Crystal record: TaNiCo4 (F-43m)

TaNiCo4 was modelled from TaRuCo4 (F-43m) by replacing Ru by Ni.

PBEsol: plane-wave DFT (VASP), gave the structure
MACE-MPA-0: machine-learned potential, relaxed for itself
r2SCAN: meta-GGA DFT (GPAW), at the PBEsol geometry
MS-PBEl: meta-GGA DFT (VASP), at the PBEsol geometry

Computing times, on virtual CPUs of a shared AMD EPYC server
Method | k-points | One run
PBEsol (VASP) | 9×9×9 | not given
r2SCAN (GPAW) | 9×9×9 | 4.7 min on 6 CPUs
MS-PBEl (VASP) | 9×9×9 | not given
MACE-MPA-0 | n/a | under 1 s on 1 CPU
PBEsol+DMFT (w2dynamics) | 16×16×16 | not given
One run is the wall time to compute the 6-atom cell from scratch, at fixed geometry with those k-points, plus any analysis of its bands, orbitals and charges, which differs between methods. DMFT's k-points and times are for primitive cells, which can have fewer atoms, and one run covers its bands and all the iterations of its loop.

MS-PBEl is a meta-GGA “made simple”, meant for molecules on metals. The density of states is a broadened average over interpolated bands, and can be 20% or more from the value at the Fermi level itself. Bulk TaNiCo4 was computed with parallel spins. At its relaxed geometry under PBEsol, one antiparallel start ends about 35 meV per magnetic atom higher, and no other order was tried.

Cubic, F-43m (No. 216), with a = 6.488 Å
Co 16e (0.124, 0.124, 0.624)
Ni 4c (1/4, 1/4, 1/4)
Ta 4a (0, 0, 0)

At 0 K, MACE-MPA-0 finds no imaginary vibration in a supercell of 48 atoms.

Property | Method and value
Formation energy (eV/atom) | PBEsol gives −0.116, MACE-MPA-0 gives −0.098
Spin moment per atom (μB) | PBEsol gives 0.60, r2SCAN gives 0.99, MS-PBEl gives 0.87
Volume per atom (Å³) | PBEsol gives 11.38, MACE-MPA-0 gives 12.07
Bulk modulus (GPa) | MACE-MPA-0 gives 253
Density of states at E_F (states/eV per atom) | PBEsol gives 1.74, r2SCAN gives 1.22, MS-PBEl gives 1.20

It has no band gap in PBEsol, and the states at the Fermi level are mainly Co d. In Quantum ESPRESSO, PBEsol gives a spin moment per atom of 0.69 μB. Dynamical mean-field theory (PBEsol+DMFT in w2dynamics; U = 7.3 eV and J = 0.88 eV on Co d; U = 8.5 eV and J = 0.93 eV on Ni d) describes the paramagnet at 600 K. Such results depend on U and J. The paramagnet is a Fermi liquid. It has a mass enhancement of 1.8 and no large unscreened d moment.